Relaxed structures: LaTlSeTe

The amount of S in LaTlSeTe was varied, by putting it in place of one Te atom in cells of 52, 28 and 16 atoms. In each cell the atoms and the lattice relaxed.

LaTlSeTe (R3m), relaxed in r2SCAN+SOC:
{"group": "R3m", "cell": {"a": 4.544, "c": 23.614}, "sites": [["La", "3a", 0, 0, 0.5079], ["Se", "3a", 0, 0, 0.2371], ["Te", "3a", 0, 0, 0.7591], ["Tl", "3a", 0, 0, 0.0015]]}

S substituting for Te in LaTlSeTe (R3m), 7.69% S, relaxed in HSE06:
{"group": "R3", "cell": {"a": 16.294, "c": 23.758}, "sites": [["La", "3a", 0, 0, 0.7374], ["La", "9b", 0.0262, 0.5902, 0.4047], ["La", "9b", 0.0493, 0.1719, 0.0688], ["La", "9b", 0.1009, 0.3586, 0.405], ["La", "9b", 0.1808, 0.1292, 0.4055], ["S", "3a", 0, 0, 0.0084], ["Se", "3a", 0, 0, 0.4671], ["Se", "9b", 0.0234, 0.5875, 0.1353], ["Se", "9b", 0.0513, 0.1794, 0.8007], ["Se", "9b", 0.1018, 0.3552, 0.1329], ["Se", "9b", 0.181, 0.1292, 0.1346], ["Te", "9b", 0.0265, 0.5905, 0.6562], ["Te", "9b", 0.0509, 0.1791, 0.3245], ["Te", "9b", 0.1042, 0.3602, 0.656], ["Te", "9b", 0.18, 0.1278, 0.6568], ["Tl", "3a", 0, 0, 0.2328], ["Tl", "9b", 0.0261, 0.5892, 0.8977], ["Tl", "9b", 0.0514, 0.1798, 0.5651], ["Tl", "9b", 0.1029, 0.361, 0.8975], ["Tl", "9b", 0.1716, 0.1229, 0.9015]]}

S substituting for Te in LaTlSeTe (R3m), 7.69% S, relaxed in PBEsol:
{"group": "R3", "cell": {"a": 16.052, "c": 23.123}, "sites": [["La", "3a", 0, 0, 0.5839], ["La", "9b", 0.0261, 0.59, 0.2514], ["La", "9b", 0.0495, 0.1725, 0.9145], ["La", "9b", 0.1012, 0.3587, 0.2517], ["La", "9b", 0.1809, 0.1298, 0.2525], ["S", "3a", 0, 0, 0.8519], ["Se", "3a", 0, 0, 0.3156], ["Se", "9b", 0.0225, 0.5872, 0.9841], ["Se", "9b", 0.0513, 0.1793, 0.649], ["Se", "9b", 0.1014, 0.3544, 0.9809], ["Se", "9b", 0.1801, 0.1285, 0.9823], ["Te", "9b", 0.0257, 0.5905, 0.5011], ["Te", "9b", 0.0506, 0.1787, 0.1697], ["Te", "9b", 0.1035, 0.3594, 0.5009], ["Te", "9b", 0.1801, 0.1282, 0.5016], ["Tl", "3a", 0, 0, 0.077], ["Tl", "9b", 0.0266, 0.5891, 0.7427], ["Tl", "9b", 0.0511, 0.1797, 0.4097], ["Tl", "9b", 0.1031, 0.3612, 0.7425], ["Tl", "9b", 0.1687, 0.1208, 0.7473]]}

S substituting for Te in LaTlSeTe (R3m), 7.69% S, relaxed in r2SCAN:
{"group": "R3", "cell": {"a": 16.327, "c": 23.637}, "sites": [["La", "3a", 0, 0, 0.7376], ["La", "9b", 0.0262, 0.5902, 0.4049], ["La", "9b", 0.0494, 0.1723, 0.0689], ["La", "9b", 0.101, 0.3587, 0.4052], ["La", "9b", 0.1808, 0.1295, 0.4058], ["S", "3a", 0, 0, 0.0075], ["Se", "3a", 0, 0, 0.4679], ["Se", "9b", 0.023, 0.5873, 0.1361], ["Se", "9b", 0.0513, 0.1795, 0.8013], ["Se", "9b", 0.1018, 0.3551, 0.1336], ["Se", "9b", 0.1806, 0.129, 0.1351], ["Te", "9b", 0.0267, 0.5906, 0.6558], ["Te", "9b", 0.0509, 0.179, 0.3242], ["Te", "9b", 0.1043, 0.3603, 0.6557], ["Te", "9b", 0.18, 0.1279, 0.6564], ["Tl", "3a", 0, 0, 0.2319], ["Tl", "9b", 0.0261, 0.5893, 0.897], ["Tl", "9b", 0.0514, 0.1799, 0.5642], ["Tl", "9b", 0.1029, 0.3611, 0.8968], ["Tl", "9b", 0.1686, 0.1207, 0.9019]]}

S substituting for Te in LaTlSeTe (R3m), 14.3% S, relaxed in HSE06:
{"group": "R3", "cell": {"a": 11.93, "c": 23.684}, "sites": [["La", "3a", 0, 0, 0.2083], ["La", "9b", 0.0444, 0.2277, 0.875], ["La", "9b", 0.1445, 0.7175, 0.2074], ["S", "3a", 0, 0, 0.9346], ["Se", "3a", 0, 0, 0.4782], ["Se", "9b", 0.0434, 0.2373, 0.1456], ["Se", "9b", 0.1363, 0.7116, 0.4752], ["Te", "9b", 0.0515, 0.241, 0.6225], ["Te", "9b", 0.1419, 0.7163, 0.9558], ["Tl", "3a", 0, 0, 0.7132], ["Tl", "9b", 0.0491, 0.239, 0.3812], ["Tl", "9b", 0.151, 0.711, 0.7125]]}

S substituting for Te in LaTlSeTe (R3m), 14.3% S, relaxed in PBEsol:
{"group": "R3", "cell": {"a": 11.759, "c": 23.026}, "sites": [["La", "3a", 0, 0, 0.9219], ["La", "9b", 0.044, 0.2281, 0.5893], ["La", "9b", 0.1444, 0.7173, 0.9213], ["S", "3a", 0, 0, 0.6516], ["Se", "3a", 0, 0, 0.1903], ["Se", "9b", 0.0428, 0.2378, 0.8581], ["Se", "9b", 0.1361, 0.7107, 0.1877], ["Te", "9b", 0.0512, 0.2402, 0.3382], ["Te", "9b", 0.1423, 0.7162, 0.6713], ["Tl", "3a", 0, 0, 0.4297], ["Tl", "9b", 0.0492, 0.2392, 0.0968], ["Tl", "9b", 0.1551, 0.7096, 0.4261]]}

S substituting for Te in LaTlSeTe (R3m), 14.3% S, relaxed in r2SCAN:
{"group": "R3", "cell": {"a": 11.95, "c": 23.561}, "sites": [["La", "3a", 0, 0, 0.2083], ["La", "9b", 0.0444, 0.2281, 0.8747], ["La", "9b", 0.1443, 0.7173, 0.2073], ["S", "3a", 0, 0, 0.9354], ["Se", "3a", 0, 0, 0.4776], ["Se", "9b", 0.0435, 0.2374, 0.1451], ["Se", "9b", 0.136, 0.7111, 0.4746], ["Te", "9b", 0.0517, 0.2412, 0.623], ["Te", "9b", 0.1419, 0.7166, 0.9563], ["Tl", "3a", 0, 0, 0.7141], ["Tl", "9b", 0.0492, 0.2391, 0.3822], ["Tl", "9b", 0.1547, 0.7099, 0.7116]]}

S substituting for Te in LaTlSeTe (R3m), 25% S, relaxed in HSE06:
{"group": "R3m", "cell": {"a": 8.977, "c": 23.704}, "sites": [["La", "3a", 0, 0, 0.5056], ["La", "9b", 0.0111, 0.5055, 0.5052], ["S", "3a", 0, 0, 0.7803], ["Se", "3a", 0, 0, 0.2386], ["Se", "9b", 0.0041, 0.5021, 0.2376], ["Te", "9b", 0.0005, 0.5002, 0.7578], ["Tl", "3a", 0, 0, 0.9997], ["Tl", "9b", 0.1688, 0.3377, 0.3324]]}

S substituting for Te in LaTlSeTe (R3m), 25% S, relaxed in PBEsol:
{"group": "R3m", "cell": {"a": 8.842, "c": 23.073}, "sites": [["La", "3a", 0, 0, 0.0055], ["La", "9b", 0.0093, 0.5046, 0.0054], ["S", "3a", 0, 0, 0.2779], ["Se", "3a", 0, 0, 0.7405], ["Se", "9b", 0.0036, 0.5018, 0.7389], ["Te", "9b", 0.0008, 0.5004, 0.2561], ["Tl", "3a", 0, 0, 0.4974], ["Tl", "9b", 0.173, 0.3459, 0.8334]]}

S substituting for Te in LaTlSeTe (R3m), 25% S, relaxed in r2SCAN:
{"group": "R3m", "cell": {"a": 8.988, "c": 23.577}, "sites": [["La", "3a", 0, 0, 0.9946], ["La", "9b", 0.1716, 0.3431, 0.328], ["S", "3a", 0, 0, 0.7209], ["Se", "3a", 0, 0, 0.2607], ["Se", "9b", 0.1686, 0.3373, 0.5956], ["Te", "9b", 0.167, 0.334, 0.0763], ["Tl", "3a", 0, 0, 0.5017], ["Tl", "9b", 0.0113, 0.5056, 0.4999]]}

S substituting for Te in LaTlSeTe (R3m), 25% S, relaxed in r2SCAN+SOC:
{"group": "R3m", "cell": {"a": 8.986, "c": 23.507}, "sites": [["La", "3a", 0, 0, 0.0055], ["La", "9b", 0.0101, 0.5051, 0.0054], ["S", "3a", 0, 0, 0.2791], ["Se", "3a", 0, 0, 0.7394], ["Se", "9b", 0.0041, 0.5021, 0.7378], ["Te", "9b", 0.0007, 0.5003, 0.2565], ["Tl", "3a", 0, 0, 0.4989], ["Tl", "9b", 0.1717, 0.3434, 0.8335]]}
